Relaxed structures: AuCoO2

A uniaxial stress strained AuCoO2 along [0001]. Positive strain is tensile. Indices refer to the conventional cell of the ordered crystal (P63/mmc). The atoms and the rest of the lattice relaxed, so that the only stress is the imposed one.

AuCoO2 (P63/mmc), relaxed in r2SCAN+rVV10 (our DFT code):
{"group": "P6_3/mmc", "cell": {"a": 2.87, "c": 12.143}, "sites": [["Au", "2c", "1/3", "2/3", 0.25], ["Co", "2a", 0, 0, 0], ["O", "4f", "1/3", "2/3", 0.078]]}

AuCoO2 (P63/mmc), relaxed in MS-PBEl (VASP):
{"group": "P6_3/mmc", "cell": {"a": 2.892, "c": 12.223}, "sites": [["Au", "2c", "1/3", "2/3", 0.25], ["Co", "2a", 0, 0, 0], ["O", "4f", "1/3", "2/3", 0.0786]]}

AuCoO2 (P63/mmc), -0.75% uniaxial strain along [0001], relaxed in HSE06 (our DFT code) (doubtful: two programs disagree under PBEsol):
{"group": "P6_3/mmc", "cell": {"a": 2.897, "c": 11.975}, "sites": [["Au", "2c", "1/3", "2/3", 0.25], ["Co", "2a", 0, 0, 0], ["O", "4f", "1/3", "2/3", 0.0775]]}

AuCoO2 (P63/mmc), -0.75% uniaxial strain along [0001], relaxed in PBEsol (our DFT code) (doubtful: two programs disagree under PBEsol):
{"group": "P6_3/mmc", "cell": {"a": 2.869, "c": 12.063}, "sites": [["Au", "2c", "1/3", "2/3", 0.25], ["Co", "2a", 0, 0, 0], ["O", "4f", "1/3", "2/3", 0.0773]]}

AuCoO2 (P63/mmc), -0.75% uniaxial strain along [0001], relaxed in r2SCAN (our DFT code) (doubtful: two programs disagree under PBEsol):
{"group": "P6_3/mmc", "cell": {"a": 2.89, "c": 12.076}, "sites": [["Au", "2c", "1/3", "2/3", 0.25], ["Co", "2a", 0, 0, 0], ["O", "4f", "1/3", "2/3", 0.0777]]}

AuCoO2 (P63/mmc), -0.75% uniaxial strain along [0001], relaxed in r2SCAN+rVV10 (our DFT code):
{"group": "P6_3/mmc", "cell": {"a": 2.877, "c": 12.053}, "sites": [["Au", "2c", "1/3", "2/3", 0.25], ["Co", "2a", 0, 0, 0], ["O", "4f", "1/3", "2/3", 0.0779]]}

AuCoO2 (P63/mmc), -0.75% uniaxial strain along [0001], relaxed in MS-PBEl (VASP):
{"group": "P6_3/mmc", "cell": {"a": 2.899, "c": 12.13}, "sites": [["Au", "2c", "1/3", "2/3", 0.25], ["Co", "2a", 0, 0, 0], ["O", "4f", "1/3", "2/3", 0.0785]]}

AuCoO2 (P63/mmc), -1.5% uniaxial strain along [0001], relaxed in HSE06 (our DFT code) (doubtful: two programs disagree under PBEsol):
{"group": "P6_3/mmc", "cell": {"a": 2.904, "c": 11.885}, "sites": [["Au", "2c", "1/3", "2/3", 0.25], ["Co", "2a", 0, 0, 0], ["O", "4f", "1/3", "2/3", 0.0773]]}

AuCoO2 (P63/mmc), -1.5% uniaxial strain along [0001], relaxed in PBEsol (our DFT code) (doubtful: two programs disagree under PBEsol):
{"group": "P6_3/mmc", "cell": {"a": 2.877, "c": 11.972}, "sites": [["Au", "2c", "1/3", "2/3", 0.25], ["Co", "2a", 0, 0, 0], ["O", "4f", "1/3", "2/3", 0.0772]]}

AuCoO2 (P63/mmc), -1.5% uniaxial strain along [0001], relaxed in r2SCAN (our DFT code) (doubtful: two programs disagree under PBEsol):
{"group": "P6_3/mmc", "cell": {"a": 2.897, "c": 11.984}, "sites": [["Au", "2c", "1/3", "2/3", 0.25], ["Co", "2a", 0, 0, 0], ["O", "4f", "1/3", "2/3", 0.0776]]}

AuCoO2 (P63/mmc), -1.5% uniaxial strain along [0001], relaxed in r2SCAN+rVV10 (our DFT code):
{"group": "P6_3/mmc", "cell": {"a": 2.885, "c": 11.961}, "sites": [["Au", "2c", "1/3", "2/3", 0.25], ["Co", "2a", 0, 0, 0], ["O", "4f", "1/3", "2/3", 0.0778]]}

AuCoO2 (P63/mmc), -1.5% uniaxial strain along [0001], relaxed in MS-PBEl (VASP):
{"group": "P6_3/mmc", "cell": {"a": 2.907, "c": 12.038}, "sites": [["Au", "2c", "1/3", "2/3", 0.25], ["Co", "2a", 0, 0, 0], ["O", "4f", "1/3", "2/3", 0.0784]]}

AuCoO2 (P63/mmc), -2.25% uniaxial strain along [0001], relaxed in HSE06 (our DFT code) (doubtful: two programs disagree under PBEsol):
{"group": "P6_3/mmc", "cell": {"a": 2.911, "c": 11.794}, "sites": [["Au", "2c", "1/3", "2/3", 0.25], ["Co", "2a", 0, 0, 0], ["O", "4f", "1/3", "2/3", 0.0771]]}

AuCoO2 (P63/mmc), -2.25% uniaxial strain along [0001], relaxed in PBEsol (our DFT code) (doubtful: two programs disagree under PBEsol):
{"group": "P6_3/mmc", "cell": {"a": 2.885, "c": 11.881}, "sites": [["Au", "2c", "1/3", "2/3", 0.25], ["Co", "2a", 0, 0, 0], ["O", "4f", "1/3", "2/3", 0.0771]]}

AuCoO2 (P63/mmc), -2.25% uniaxial strain along [0001], relaxed in r2SCAN (our DFT code) (doubtful: two programs disagree under PBEsol):
{"group": "P6_3/mmc", "cell": {"a": 2.905, "c": 11.893}, "sites": [["Au", "2c", "1/3", "2/3", 0.25], ["Co", "2a", 0, 0, 0], ["O", "4f", "1/3", "2/3", 0.0774]]}

AuCoO2 (P63/mmc), -2.25% uniaxial strain along [0001], relaxed in r2SCAN+rVV10 (our DFT code):
{"group": "P6_3/mmc", "cell": {"a": 2.892, "c": 11.87}, "sites": [["Au", "2c", "1/3", "2/3", 0.25], ["Co", "2a", 0, 0, 0], ["O", "4f", "1/3", "2/3", 0.0776]]}

AuCoO2 (P63/mmc), -2.25% uniaxial strain along [0001], relaxed in MS-PBEl (VASP):
{"group": "P6_3/mmc", "cell": {"a": 2.914, "c": 11.946}, "sites": [["Au", "2c", "1/3", "2/3", 0.25], ["Co", "2a", 0, 0, 0], ["O", "4f", "1/3", "2/3", 0.0782]]}

AuCoO2 (P63/mmc), -2.25% uniaxial strain along [0001], other dimensions held, relaxed in HSE06 (our DFT code) (doubtful: two programs disagree under PBEsol):
{"group": "P6_3/mmc", "cell": {"a": 2.891, "c": 11.794}, "sites": [["Au", "2c", "1/3", "2/3", 0.25], ["Co", "2a", 0, 0, 0], ["O", "4f", "1/3", "2/3", 0.0774]]}

AuCoO2 (P63/mmc), -2.25% uniaxial strain along [0001], other dimensions held, relaxed in PBEsol (our DFT code) (doubtful: two programs disagree under PBEsol):
{"group": "P6_3/mmc", "cell": {"a": 2.862, "c": 11.881}, "sites": [["Au", "2c", "1/3", "2/3", 0.25], ["Co", "2a", 0, 0, 0], ["O", "4f", "1/3", "2/3", 0.0775]]}

AuCoO2 (P63/mmc), -2.25% uniaxial strain along [0001], other dimensions held, relaxed in r2SCAN (our DFT code) (doubtful: two programs disagree under PBEsol):
{"group": "P6_3/mmc", "cell": {"a": 2.883, "c": 11.893}, "sites": [["Au", "2c", "1/3", "2/3", 0.25], ["Co", "2a", 0, 0, 0], ["O", "4f", "1/3", "2/3", 0.0777]]}

AuCoO2 (P63/mmc), -2.25% uniaxial strain along [0001], other dimensions held, relaxed in r2SCAN+rVV10 (our DFT code):
{"group": "P6_3/mmc", "cell": {"a": 2.87, "c": 11.87}, "sites": [["Au", "2c", "1/3", "2/3", 0.25], ["Co", "2a", 0, 0, 0], ["O", "4f", "1/3", "2/3", 0.0779]]}

AuCoO2 (P63/mmc), -2.25% uniaxial strain along [0001], other dimensions held, relaxed in MS-PBEl (VASP):
{"group": "P6_3/mmc", "cell": {"a": 2.892, "c": 11.946}, "sites": [["Au", "2c", "1/3", "2/3", 0.25], ["Co", "2a", 0, 0, 0], ["O", "4f", "1/3", "2/3", 0.0785]]}
